Relaxed structures: PtPdSi2

One point defect at a time was put into PtPdSi2: Pd vacancy; Si interstitial. The perfect cell has 32 atoms. Its lattice was held, and the atoms relaxed.

A neutral Si interstitial in PtPdSi2 (P21/m), 32-atom cell, relaxed in PBEsol (VASP):
33
Lattice="-5.5375 0 -5.9779 5.552 0 -5.9915 5.5447 -7.1009 -0.0068" pbc="T T T"
Pt -0.001 -0.888 -10.834
Pd 2.738 -4.498 -10.146
Si 6.527 -6.061 -9.604
Si 0.982 -2.815 -9.597
Si 4.574 -4.439 -8.539
Si -1.049 -0.888 -8.41
Si 1.36 -0.888 -8.199
Pd 8.383 -6.069 -7.896
Pd 2.838 -2.807 -7.889
Pd 2.767 -6.184 -7.837
Pt 5.538 -6.162 -7.167
Pt -0.007 -2.714 -7.16
Pt 5.561 -2.669 -7.162
Si 1.774 -4.444 -6.466
Si 7.318 -4.432 -6.473
Si -3.785 -0.888 -6.492
Si 2.073 -0.888 -6.105
Si 3.727 -6.202 -5.537
Si 9.338 -6.232 -5.515
Si -1.818 -2.675 -5.53
Si 3.793 -2.644 -5.508
Pt 5.477 -4.513 -4.892
Pt -0.068 -4.363 -4.885
Pt -0.003 -0.888 -4.884
Pd 2.731 -4.378 -4.162
Pd -2.742 -0.888 -4.135
Pd 2.773 -0.888 -3.941
Si 6.497 -6.224 -3.488
Si 0.952 -2.652 -3.481
Si 4.567 -4.437 -2.554
Si -0.902 -0.888 -2.552
Pd 2.76 -2.692 -1.852
Pt 5.553 -6.207 -1.177
